Relaxed structures: Rh2In2Sn

Films of Rh2In2Sn with (100) faces were cut to different thicknesses. Each has the bulk's composition, and bare surfaces. Indices refer to the conventional cell of the ordered crystal (P4/mbm). The in-plane lattice was held at the bulk's, and all atoms relaxed.

The (100) surface of Rh2In2Sn (P4/mbm), 3.5 Å film, relaxed in r2SCAN:
5
Lattice="7.0308 0 0 0 3.7768 0 0 0 15.1171" pbc="T T F"
In 2.76 1.888 6.298
Rh 4.654 0 6.91
Sn 0 0 7.559
Rh 2.377 0 8.207
In 4.271 1.888 8.819

The (100) surface of Rh2In2Sn (P4/mbm), 3.5 Å film, relaxed in PBEsol:
5
Lattice="7.0577 0 0 0 3.6716 0 0 0 15.1171" pbc="T T F"
In 2.764 1.836 6.29
Rh 4.676 0 6.903
Sn 0 0 7.559
Rh 2.382 0 8.214
In 4.294 1.836 8.828

The (100) surface of Rh2In2Sn (P4/mbm), 7.1 Å film, relaxed in r2SCAN:
10
Lattice="7.0308 0 0 0 3.7768 0 0 0 18.646" pbc="T T F"
In 2.572 1.888 6.5
Rh 4.518 0 6.953
Sn 0.087 0 7.244
Rh 2.439 0 8.792
In 4.447 1.888 8.821
In 0.932 1.888 9.825
Rh 5.954 0 9.854
Sn 3.602 0 11.402
Rh 1.002 0 11.693
In 6.087 1.888 12.146

The (100) surface of Rh2In2Sn (P4/mbm), 7.1 Å film, relaxed in PBEsol:
10
Lattice="7.0577 0 0 0 3.6716 0 0 0 18.646" pbc="T T F"
In 2.597 1.836 6.492
Rh 4.558 0 6.932
Sn 0.071 0 7.254
Rh 2.432 0 8.722
In 4.458 1.836 8.827
In 0.929 1.836 9.819
Rh 5.961 0 9.924
Sn 3.599 0 11.392
Rh 1.029 0 11.714
In 6.126 1.836 12.154
